Computed properties of CuPdNi2Ge2 (P4mm)

CuPdNi2Ge2 was modelled from RhPdNi2Ge2 (P4mm) by replacing Rh by Cu.

Structure relaxed by r2SCAN in our DFT code. Relaxed separately: the hybrid HSE06 (our DFT code).

Computing times, on virtual CPUs of a shared Intel Xeon server
Method | k-points | One run
r2SCAN (our DFT code) | 10×10×6 | 2.1 min on 1 CPU
MS1 (VASP) | 10×10×6 | not given
r2SCAN+rVV10 (our DFT code) | 10×10×6 | 1.8 min on 1 CPU
HSE06 (our DFT code) | 8×8×5 | 2.6 min on 4 CPUs
HSE03 (our DFT code) | 8×8×5 | 2.5 min on 4 CPUs
One run is the wall time to compute the 6-atom cell from scratch, at fixed geometry with those k-points, plus any analysis of its bands, orbitals and charges, which differs between methods.

A machine-learned potential finds that this structure, once disturbed, distorts and gains at least 17 meV per atom. The properties listed below are for a state with no moment on Ni. The plasma energy is the unscreened one, from the bands' slopes on the Fermi surface, which was sampled on a fine grid of its own, and not on the k-mesh. It is not the plasmon's energy, which is shifted by transitions between bands. Among metals that have been measured, Drude fits to optical data mostly come within 10% of such values for simple and noble metals. They are up to about 40% lower for transition metals and their compounds, and lower still for strongly correlated ones. The mean over directions is a root mean square. The product ρλ of resistivity and mean free path follows from the Fermi surface alone, which was sampled on a fine grid of its own, and not on the k-mesh. It assumes one mean free path λ for all electrons, and gives neither ρ nor λ by itself. The smaller it is, the less resistivity a thin film's or wire's surfaces add. As a guide to real films it is rough: among metals that have been measured, fits to resistivity against thickness match it for some, and are larger for most, at times tenfold. The mean over directions is a harmonic one, and can be far from the value in any one direction: here the values in the basal plane and along c differ by a factor of up to 1.7. HSE06 tends to make a metal's bands too wide and its moments too large, so a GGA is often nearer to measurement.

{"space_group": "P4mm (No. 99)", "abc_angstrom": [3.67, 3.67, 5.958], "angles": [90, 90, 90], "sites": [["Ni", "2c", 0, 0.5, 0.0058], ["Ge", "1a", 0, 0, 0.7433], ["Ge", "1b", 0.5, 0.5, 0.2533], ["Cu", "1a", 0, 0, 0.3305], ["Pd", "1b", 0.5, 0.5, 0.6623]]}

Method | Formation energy (eV/atom) | Volume per atom (Å³) | Drude plasma energy (mean over directions), in eV | Resistivity times mean free path, ρλ (mean over directions), in 10⁻¹⁶ Ω m²
r2SCAN | −0.216 | 13.38 | 4.80 | 12.0
HSE06 | −0.297 | 13.39 | n/a | n/a

It has no band gap in r2SCAN. It has none in HSE06 or HSE03 either.

At 0 K, PBEsol in our DFT code finds it unstable against strain, though PBEsol in the program VASP finds no imaginary vibration at the zone centre.